Relaxed structures: CoNi2Si6

Films of CoNi2Si6 with (100) faces were cut to different thicknesses. Each has the bulk's composition, and bare surfaces. Indices refer to the conventional cell of the ordered crystal (Immm). On the cubic axes of the simpler crystal in which Co and Ni aren't told apart, (100) is of the type {110}. The in-plane lattice was held at the bulk's, and all atoms relaxed.

CoNi2Si6 (Immm), relaxed in r2SCAN+rVV10:
{"group": "Immm", "cell": {"a": 3.773, "b": 5.326, "c": 11.323}, "sites": [["Co", "2a", 0, 0, 0], ["Ni", "4i", 0, 0, 0.3327], ["Si", "4h", 0, 0.2529, 0.5], ["Si", "8l", 0, 0.2485, 0.165]]}

The (100) surface of CoNi2Si6 (Immm), 3.8 Å film, relaxed in r2SCAN:
18
Lattice="11.3426 0 0 0 5.334 0 0 0 14.8905" pbc="T T F"
Ni 1.88 2.667 6.415
Co 5.671 2.667 6.448
Ni 9.462 2.667 6.415
Si 0 1.227 6.531
Si 0 4.107 6.531
Si 3.811 1.279 6.585
Si 7.532 1.279 6.585
Si 3.811 4.055 6.585
Si 7.532 4.055 6.585
Si 1.861 1.388 8.306
Si 9.482 1.388 8.306
Si 1.861 3.946 8.306
Si 9.482 3.946 8.306
Co 0 0 8.443
Si 5.671 1.44 8.359
Si 5.671 3.894 8.359
Ni 3.791 0 8.475
Ni 7.552 0 8.475

The (100) surface of CoNi2Si6 (Immm), 3.8 Å film, relaxed in r2SCAN+rVV10:
18
Lattice="11.3248 0 0 0 5.3247 0 0 0 14.8905" pbc="T T F"
Ni 1.878 2.662 6.415
Co 5.662 2.662 6.447
Ni 9.447 2.662 6.415
Si 0 1.225 6.531
Si 0 4.1 6.531
Si 3.804 1.276 6.582
Si 7.521 1.276 6.582
Si 3.804 4.049 6.582
Si 7.521 4.049 6.582
Si 1.858 1.386 8.309
Si 9.466 1.386 8.309
Si 1.858 3.938 8.309
Si 9.466 3.938 8.309
Co 0 0 8.444
Si 5.662 1.438 8.36
Si 5.662 3.887 8.36
Ni 3.785 0 8.475
Ni 7.54 0 8.475

The (100) surface of CoNi2Si6 (Immm), 5.7 Å film, relaxed in r2SCAN:
27
Lattice="11.3426 0 0 0 5.334 0 0 0 16.781" pbc="T T F"
Si 0 1.278 6.477
Si 3.793 1.344 6.512
Si 7.55 1.344 6.512
Ni 1.88 2.667 6.538
Ni 9.463 2.667 6.538
Si 3.793 3.99 6.512
Si 7.55 3.99 6.512
Si 0 4.056 6.477
Co 5.671 2.667 6.552
Co 0 0 8.391
Ni 3.771 0 8.391
Ni 7.572 0 8.391
Si 1.853 1.322 8.391
Si 9.49 1.322 8.391
Si 5.671 1.363 8.391
Si 1.853 4.012 8.391
Si 5.671 3.971 8.391
Si 9.49 4.012 8.391
Ni 1.88 2.667 10.243
Co 5.671 2.667 10.229
Ni 9.463 2.667 10.243
Si 0 1.278 10.304
Si 3.793 1.344 10.269
Si 7.55 1.344 10.269
Si 3.793 3.99 10.269
Si 7.55 3.99 10.269
Si 0 4.056 10.304

The (100) surface of CoNi2Si6 (Immm), 5.7 Å film, relaxed in r2SCAN+rVV10:
27
Lattice="11.3248 0 0 0 5.3247 0 0 0 16.781" pbc="T T F"
Si 0 1.263 6.472
Si 3.79 1.308 6.489
Si 7.535 1.308 6.489
Ni 1.881 2.662 6.532
Co 5.662 2.662 6.541
Ni 9.444 2.662 6.532
Si 3.79 4.017 6.489
Si 7.535 4.017 6.489
Si 0 4.062 6.472
Co 0 0 8.391
Ni 3.769 0 8.391
Ni 7.556 0 8.391
Si 1.859 1.32 8.391
Si 9.466 1.32 8.391
Si 5.662 1.364 8.391
Si 1.859 4.005 8.391
Si 5.662 3.96 8.391
Si 9.466 4.005 8.391
Ni 1.881 2.662 10.249
Co 5.662 2.662 10.24
Ni 9.444 2.662 10.249
Si 0 1.263 10.309
Si 3.79 1.308 10.292
Si 7.535 1.308 10.292
Si 3.79 4.017 10.292
Si 7.535 4.017 10.292
Si 0 4.062 10.309

The (100) surface of CoNi2Si6 (Immm), 7.6 Å film, relaxed in r2SCAN:
36
Lattice="11.3426 0 0 0 5.334 0 0 0 18.6715" pbc="T T F"
Si 0 1.229 6.482
Si 3.8 1.254 6.493
Si 7.543 1.254 6.493
Ni 1.882 2.667 6.456
Co 5.671 2.667 6.487
Ni 9.46 2.667 6.456
Si 0 4.105 6.482
Si 3.8 4.08 6.493
Si 7.543 4.08 6.493
Si 1.867 1.331 8.321
Si 9.475 1.331 8.321
Si 5.671 1.371 8.33
Si 1.867 4.003 8.321
Si 5.671 3.963 8.33
Si 9.475 4.003 8.321
Co 0 0 8.467
Ni 3.774 0 8.483
Ni 7.569 0 8.483
Ni 1.898 2.667 10.189
Co 5.671 2.667 10.205
Ni 9.445 2.667 10.189
Si 0 1.296 10.342
Si 0 4.038 10.342
Si 3.804 1.336 10.35
Si 7.538 1.336 10.35
Si 3.804 3.998 10.35
Si 7.538 3.998 10.35
Co 0 0 12.184
Ni 3.789 0 12.215
Ni 7.554 0 12.215
Si 1.871 1.413 12.179
Si 5.671 1.438 12.189
Si 9.471 1.413 12.179
Si 1.871 3.921 12.179
Si 5.671 3.896 12.189
Si 9.471 3.921 12.179

The (100) surface of CoNi2Si6 (Immm), 7.6 Å film, relaxed in r2SCAN+rVV10:
36
Lattice="11.3248 0 0 0 5.3247 0 0 0 18.6715" pbc="T T F"
Si 0 1.227 6.483
Si 3.794 1.253 6.493
Si 7.531 1.253 6.493
Ni 1.88 2.662 6.459
Co 5.662 2.662 6.489
Ni 9.445 2.662 6.459
Si 0 4.097 6.483
Si 3.794 4.072 6.493
Si 7.531 4.072 6.493
Si 1.864 1.329 8.324
Si 9.46 1.329 8.324
Si 5.662 1.368 8.331
Si 1.864 3.996 8.324
Si 5.662 3.957 8.331
Si 9.46 3.996 8.324
Co 0 0 8.469
Ni 3.767 0 8.483
Ni 7.558 0 8.483
Ni 1.895 2.662 10.189
Co 5.662 2.662 10.203
Ni 9.43 2.662 10.189
Si 0 1.295 10.341
Si 3.798 1.333 10.347
Si 7.527 1.333 10.347
Si 0 4.03 10.341
Si 3.798 3.991 10.347
Si 7.527 3.991 10.347
Co 0 0 12.183
Ni 3.783 0 12.212
Ni 7.542 0 12.212
Si 1.869 1.41 12.179
Si 5.662 1.435 12.188
Si 9.456 1.41 12.179
Si 1.869 3.915 12.179
Si 5.662 3.89 12.188
Si 9.456 3.915 12.179
